InAlB2P4 (R3m)

This crystal was modelled from InAlB2N4 (R3m; itself made from AlN by substitution) by replacing N by P.

The geometry is from PBE (VASP, 520 eV cutoff) under symmetry constraints. Values from the machine-learned potential PET-MAD-S 1.6 follow a separate relaxation.

Computing times, on virtual CPUs of a shared server
Method | k-points | One run
PBE (VASP) | 11×11×11 | 3.4 min on 1 CPU
PET-MAD-S 1.6 | n/a | under 1 s on 1 CPU
One run is the wall time to compute the 8-atom cell from scratch, at fixed geometry with those k-points, plus any analysis of its bands, orbitals and charges, which differs between methods.

The formation energy's elemental references include orthorhombic P.

The crystal is trigonal (R3m). Its primitive cell in extended XYZ format, in Å:
8
Lattice="3.6133 0 0 -1.8066 -3.1292 0 0 2.0861 -12.2201" pbc="T T T"
B 0 0 -0.248
B 1.807 -1.043 -2.822
P 1.807 -1.043 -0.86
P 0 -2.086 -3.428
P 0 0 -6.758
P 1.807 -1.043 -10.516
Al 0 -2.086 -5.811
In 0 0 -9.272

At 0 K, PET-MAD-S 1.6 finds no imaginary vibration in a supercell of 32 atoms.

Property | Method and value
Band gap (eV) | PBE gives 0.07
Formation energy (eV/atom) | PBE gives −0.048, PET-MAD-S 1.6 gives −0.149
Volume per atom (Å³) | PBE gives 17.27, PET-MAD-S 1.6 gives 16.96
Bulk modulus (GPa) | PET-MAD-S 1.6 gives 98